Relaxed structures: Ge3N4

In Ge3N4, one Ge atom in 12 (site 2 of 2) was replaced by Be or Ta. All runs used one cell of 28 atoms, in which the atoms and the lattice relaxed.

Ge3N4 (P31c), relaxed in r2SCAN+D3(BJ)-ATM:
{"group": "P31c", "cell": {"a": 8.199, "c": 5.929}, "sites": [["Ge", "6c", 0.0823, 0.5708, 0.0001], ["Ge", "6c", 0.0859, 0.2534, 0.7032], ["N", "2a", 0, 0, 0.2023], ["N", "2b", "1/3", "2/3", 0.0621], ["N", "6c", 0.0025, 0.3196, 0.9565], ["N", "6c", 0.0449, 0.6564, 0.7277]]}

Be substituting for Ge (site 2 of 2) in Ge3N4 (P31c), 1 in 12, spin-polarized, relaxed in r2SCAN:
28
Lattice="0.0006 0.0194 5.8815 8.2139 -0.021 0.0007 -4.1252 7.098 0.0231" pbc="T T T"
Ge 1.403 3.631 0.026
N -0.021 4.729 0.396
N 8.203 -0.008 1.187
Ge 1.755 0.596 1.16
Ge 6.785 1.186 1.195
Ge 3.78 5.267 1.203
N 5.184 0.305 1.338
N 5.331 4.314 1.33
N 1.777 2.427 1.366
N 6.884 2.228 2.696
N 2.804 4.834 2.692
N 2.561 0.016 2.77
Ge 4.345 0.567 2.959
Ge 2.439 3.055 2.971
Ge 5.547 3.481 2.967
N 4.099 2.355 3.331
Ge -0.321 1.795 4.142
N -2.328 4.744 4.249
Ge 2.723 5.915 4.155
Be -2.396 6.467 4.21
N -4.047 7.088 4.17
N 1.212 2.788 4.295
N 1.102 6.776 4.306
N -1.292 2.293 5.621
N 2.785 4.837 5.636
N -1.552 7.046 5.608
Ge -1.69 4.098 5.834
Ge 0.181 6.538 5.883

Be substituting for Ge (site 2 of 2) in Ge3N4 (P31c), 1 in 12, spin-polarized, relaxed in PBEsol:
28
Lattice="-0.0017 0.0161 5.884 8.2234 -0.0147 -0.0025 -4.1244 7.1097 0.0206" pbc="T T T"
Ge 1.406 3.638 0.018
N -0.022 4.742 0.392
N 8.214 -0.005 1.187
Ge 1.768 0.585 1.202
Ge 6.793 1.193 1.192
Ge 3.782 5.28 1.199
N 5.191 0.31 1.344
N 5.331 4.315 1.32
N 1.786 2.432 1.355
N 6.91 2.251 2.686
N 2.807 4.837 2.69
N 2.56 0.018 2.779
Ge 4.316 0.557 2.96
Ge 2.447 3.047 2.968
Ge 5.557 3.488 2.959
N 4.119 2.365 3.34
Ge -0.309 1.779 4.141
Ge 2.735 5.941 4.148
Be -2.406 6.502 4.178
N -4.041 7.093 4.159
N 1.217 2.79 4.293
N -2.353 4.759 4.257
N 1.112 6.806 4.308
N -1.285 2.296 5.619
N 2.783 4.852 5.63
N -1.56 7.047 5.606
Ge -1.692 4.1 5.84
Ge 0.191 6.551 5.883

Be substituting for Ge (site 2 of 2) in Ge3N4 (P31c), 1 in 12, spin-polarized, relaxed in r2SCAN+D3(BJ)-ATM:
28
Lattice="0.0011 0.021 5.8699 8.1974 -0.0212 0.0015 -4.1171 7.0822 0.0245" pbc="T T T"
Ge 1.4 3.622 0.03
N -0.021 4.718 0.407
N 8.186 -0.008 1.183
Ge 1.751 0.593 1.157
Ge 6.77 1.185 1.191
Ge 3.771 5.254 1.2
N 5.173 0.306 1.338
N 5.321 4.306 1.33
N 1.774 2.42 1.367
N 6.874 2.228 2.688
N 2.791 4.824 2.684
N 2.556 0.015 2.765
Ge 4.336 0.566 2.956
Ge 2.435 3.047 2.969
Ge 5.537 3.476 2.964
N 4.092 2.351 3.334
Ge -0.32 1.793 4.132
Ge 2.718 5.901 4.146
N -2.321 4.738 4.241
Be -2.391 6.454 4.202
N -4.038 7.073 4.161
N 1.21 2.782 4.29
N 1.101 6.762 4.301
N -1.295 2.289 5.605
N 2.784 4.822 5.622
N -1.547 7.034 5.595
Ge -1.686 4.092 5.823
Ge 0.181 6.524 5.875

Ta substituting for Ge (site 2 of 2) in Ge3N4 (P31c), 1 in 12, relaxed in r2SCAN:
28
Lattice="-0.0065 -0.0065 5.9994 8.3046 -0.0384 -0.009 -4.1855 7.2334 -0.0034" pbc="T T T"
Ge -1.696 4.075 0.049
Ge 0.237 6.62 0.009
N -0.029 4.818 0.358
N 0.035 0 1.223
Ge 1.761 0.671 1.184
Ge 6.927 1.148 1.234
Ge 3.791 5.377 1.22
N 1.786 2.512 1.348
N 5.309 0.274 1.372
N 5.364 4.385 1.378
N 2.682 0.029 2.648
N 6.936 2.235 2.734
N 2.854 4.899 2.756
Ge 4.41 0.582 2.969
Ge 2.44 3.104 2.99
Ge 5.558 3.434 2.972
N 4.11 2.368 3.327
N 8.219 0.005 4.21
Ge -0.387 1.865 4.239
Ge 2.651 6.013 4.207
Ta -2.454 6.548 4.175
N 1.02 6.864 4.341
N 1.217 2.807 4.361
N -2.336 4.605 4.379
N 2.757 4.963 5.743
N -1.519 7.203 5.74
N -1.287 2.292 5.794
Ge 1.407 3.709 5.986

Ta substituting for Ge (site 2 of 2) in Ge3N4 (P31c), 1 in 12, relaxed in PBEsol:
28
Lattice="-0.005 -0.0069 6.0188 8.3302 -0.0313 -0.007 -4.1922 7.2321 -0.0049" pbc="T T T"
Ge -1.703 4.087 0.038
Ge 0.262 6.614 0.012
N -0.028 4.813 0.359
N 0.035 0 1.225
Ge 1.767 0.663 1.198
Ge 6.951 1.163 1.234
Ge 3.801 5.379 1.219
N 5.337 0.271 1.382
N 1.787 2.504 1.359
N 5.384 4.398 1.375
N 2.699 0.027 2.67
N 6.954 2.25 2.741
N 2.868 4.894 2.761
Ge 4.44 0.591 2.981
Ge 2.451 3.096 3.001
Ge 5.571 3.456 2.978
N 4.129 2.376 3.347
N 8.248 0.003 4.221
Ge -0.39 1.864 4.244
Ge 2.663 6.005 4.218
Ta -2.452 6.579 4.204
N 1.231 2.783 4.379
N -2.357 4.638 4.386
N 1.036 6.87 4.358
N -1.296 2.295 5.799
N 2.758 4.962 5.762
N -1.503 7.202 5.766
Ge 1.409 3.696 6.006

Ta substituting for Ge (site 2 of 2) in Ge3N4 (P31c), 1 in 12, relaxed in r2SCAN+D3(BJ)-ATM:
28
Lattice="-0.0064 -0.0068 5.9864 8.2867 -0.0395 -0.0089 -4.1774 7.2188 -0.0037" pbc="T T T"
Ge 0.235 6.607 0.01
Ge -1.693 4.067 0.053
N -0.029 4.809 0.366
N 0.035 -0.001 1.217
Ge 1.758 0.67 1.178
Ge 6.913 1.145 1.23
Ge 3.782 5.364 1.216
N 1.781 2.506 1.347
N 5.299 0.272 1.371
N 5.351 4.377 1.378
N 2.679 0.024 2.635
N 6.925 2.235 2.724
N 2.843 4.889 2.747
Ge 4.401 0.579 2.964
Ge 2.434 3.096 2.986
Ge 5.545 3.425 2.969
N 4.1 2.361 3.328
N 8.2 0.006 4.198
Ge -0.388 1.863 4.228
Ge 2.646 6 4.196
Ta -2.45 6.533 4.161
N 1.017 6.848 4.333
N 1.213 2.801 4.353
N -2.33 4.594 4.372
N 2.755 4.948 5.726
N -1.514 7.193 5.721
N -1.29 2.287 5.779
Ge 1.403 3.701 5.976
